Relaxed structures: Zn5SSe4

In Zn5SSe4, every Zn atom was replaced by Cd or Hg. Each began in the structure of Zn5SSe4, and the atoms and the lattice relaxed within its symmetry.

Zn5SSe4 (R3m), relaxed in r2SCAN (our DFT code):
{"group": "R3m", "cell": {"a": 3.967, "c": 48.601}, "sites": [["S", "3a", 0, 0, 0.6522], ["Se", "3a", 0, 0, 0.0504], ["Se", "3a", 0, 0, 0.2535], ["Se", "3a", 0, 0, 0.4514], ["Se", "3a", 0, 0, 0.8524], ["Zn", "3a", 0, 0, 0.2031], ["Zn", "3a", 0, 0, 0.401], ["Zn", "3a", 0, 0, 0.6042], ["Zn", "3a", 0, 0, 0.802], ["Zn", "3a", 0, 0, 0.9998]]}

Zn5SSe4 (R3m), relaxed in BLYP+U (VASP):
{"group": "R3m", "cell": {"a": 4.07, "c": 49.848}, "sites": [["S", "3a", 0, 0, 0.6521], ["Se", "3a", 0, 0, 0.0504], ["Se", "3a", 0, 0, 0.2535], ["Se", "3a", 0, 0, 0.4514], ["Se", "3a", 0, 0, 0.8525], ["Zn", "3a", 0, 0, 0.2031], ["Zn", "3a", 0, 0, 0.401], ["Zn", "3a", 0, 0, 0.6042], ["Zn", "3a", 0, 0, 0.802], ["Zn", "3a", 0, 0, 0.9999]]}

Zn5SSe4 (R3m), relaxed in LDA (SIESTA):
{"group": "R3m", "cell": {"a": 3.933, "c": 48.251}, "sites": [["S", "3a", 0, 0, 0.3476], ["Se", "3a", 0, 0, 0.1476], ["Se", "3a", 0, 0, 0.5487], ["Se", "3a", 0, 0, 0.7464], ["Se", "3a", 0, 0, 0.9499], ["Zn", "3a", 0, 0, 0.0005], ["Zn", "3a", 0, 0, 0.1979], ["Zn", "3a", 0, 0, 0.3954], ["Zn", "3a", 0, 0, 0.5991], ["Zn", "3a", 0, 0, 0.7968]]}

Cd5SSe4 (R3m), relaxed in r2SCAN (our DFT code):
{"group": "R3m", "cell": {"a": 4.3, "c": 52.699}, "sites": [["Cd", "3a", 0, 0, 0.0001], ["Cd", "3a", 0, 0, 0.198], ["Cd", "3a", 0, 0, 0.3959], ["Cd", "3a", 0, 0, 0.599], ["Cd", "3a", 0, 0, 0.7969], ["S", "3a", 0, 0, 0.3476], ["Se", "3a", 0, 0, 0.1476], ["Se", "3a", 0, 0, 0.5486], ["Se", "3a", 0, 0, 0.7466], ["Se", "3a", 0, 0, 0.9497]]}

Cd5SSe4 (R3m), relaxed in BLYP+U (VASP):
{"group": "R3m", "cell": {"a": 4.437, "c": 54.349}, "sites": [["Cd", "3a", 0, 0, 0.198], ["Cd", "3a", 0, 0, 0.396], ["Cd", "3a", 0, 0, 0.599], ["Cd", "3a", 0, 0, 0.797], ["Cd", "3a", 0, 0, 0.9999], ["S", "3a", 0, 0, 0.3477], ["Se", "3a", 0, 0, 0.1476], ["Se", "3a", 0, 0, 0.5486], ["Se", "3a", 0, 0, 0.7466], ["Se", "3a", 0, 0, 0.9495]]}

Cd5SSe4 (R3m), relaxed in LDA (SIESTA):
{"group": "R3m", "cell": {"a": 4.229, "c": 51.825}, "sites": [["Cd", "3a", 0, 0, 0.2032], ["Cd", "3a", 0, 0, 0.4009], ["Cd", "3a", 0, 0, 0.6044], ["Cd", "3a", 0, 0, 0.802], ["Cd", "3a", 0, 0, 0.9997], ["S", "3a", 0, 0, 0.6526], ["Se", "3a", 0, 0, 0.0502], ["Se", "3a", 0, 0, 0.2535], ["Se", "3a", 0, 0, 0.4513], ["Se", "3a", 0, 0, 0.8524]]}

Hg5SSe4 (R3m), relaxed in r2SCAN (our DFT code):
{"group": "R3m", "cell": {"a": 4.336, "c": 53.127}, "sites": [["Hg", "3a", 0, 0, 0.0001], ["Hg", "3a", 0, 0, 0.1979], ["Hg", "3a", 0, 0, 0.3959], ["Hg", "3a", 0, 0, 0.5989], ["Hg", "3a", 0, 0, 0.7969], ["S", "3a", 0, 0, 0.3476], ["Se", "3a", 0, 0, 0.1477], ["Se", "3a", 0, 0, 0.5487], ["Se", "3a", 0, 0, 0.7466], ["Se", "3a", 0, 0, 0.9496]]}
